Relaxed structures: Ba2SrP2O8

In Ba2SrP2O8, every Ba atom was replaced by Ca, Eu, Pb or Ra. Each began in the structure of Ba2SrP2O8, and the atoms and the lattice relaxed within its symmetry.

Pb2SrP2O8 (R-3m), held on the lattice of Ba2SrP2O8, relaxed in PBEsol (VASP):
{"group": "R-3m", "cell": {"a": 5.513, "c": 20.606}, "sites": [["O", "6c", 0, 0, 0.3269], ["O", "18h", 0.0251, 0.5125, 0.2396], ["P", "6c", 0, 0, 0.4024], ["Pb", "6c", 0, 0, 0.2143], ["Sr", "3a", 0, 0, 0]]}
